Computed properties of Ge4Te3S (Pm-3m)

Ge4Te3S was built from SnS (Cmcm) by replacing Sn by Ge, then relaxing it anew from the rocksalt structure, then replacing 75% of the S by Te in an ordered pattern.

Method
The geometry is from PBE (VASP, 500 eV cutoff) under symmetry constraints. Values from the machine-learned potential PET-MAD-S 1.6, MS2 (VASP) and RPBE (GPAW) follow a separate relaxation.

Computing times, on virtual CPUs of a shared server
Method | k-points | One run
PBE (VASP) | 5×5×5 | not given
RPBE (GPAW) | 5×5×5 | 32 s on 2 CPUs
MS2 (VASP) | 5×5×5 | not given
PBEsol0 (PySCF) | 3×3×3 | not given
PET-MAD-S 1.6 | n/a | under 1 s on 1 CPU
One run is the wall time to compute the 8-atom cell from scratch, at fixed geometry with those k-points, plus any analysis of its bands, orbitals and charges, which differs between methods.

A machine-learned potential finds that this structure, once disturbed, distorts and gains at least 64 meV per atom. The formation energy's elemental references include the S8 molecule.

Structure
The crystal is cubic, Pm-3m (No. 221), with a = 5.897 Å. Its sites are Te 3d (0, 0, 1/2); S 1b (1/2, 1/2, 1/2); Ge 3c (0, 1/2, 1/2), 1a (0, 0, 0).

Properties
Property | PBE | PET-MAD-S 1.6 | MS2 | RPBE
Formation energy (eV/atom) | −0.039 | 0.005 | −0.044 | −0.012
Volume per atom (Å³) | 25.63 | 25.14 | 24.27 | 26.23
Bulk modulus (GPa) | 51 | 55 | n/a | 47
Shear modulus (GPa) | 42 | 39 | n/a | 40
Debye temperature from elasticity (K) | 301 | 290 | n/a | 294

It has no band gap in PBE.

Stability
The polar vibrations of monochalcogenides of Ge, Sn or Pb are sensitive to the pseudopotential, the basis and, with a narrow gap or none, the k-mesh. Under one functional, two programs can differ on them by tens of cm⁻¹, and even on whether the cell is stable, so a difference between methods needn't come from the functional. At 0 K, PBE finds it unstable, with imaginary vibration at the zone centre (down to 165i cm⁻¹).